Relaxed structures: InTaO4

In InTaO4, a fraction x of the Ta atoms was replaced by Nb. Every composition used one cell of 12 atoms with 2 of these sites, and the atoms and the lattice relaxed.

InTaO4 (P2/c), relaxed in LDA (VASP):
{"group": "P2/c", "cell": {"a": 4.805, "b": 5.758, "c": 5.132, "beta": 91.12}, "sites": [["In", "2e", 0, 0.1766, 0.75], ["O", "4g", 0.2397, 0.1186, 0.0985], ["O", "4g", 0.2848, 0.3981, 0.565], ["Ta", "2f", 0.5, 0.3272, 0.25]]}
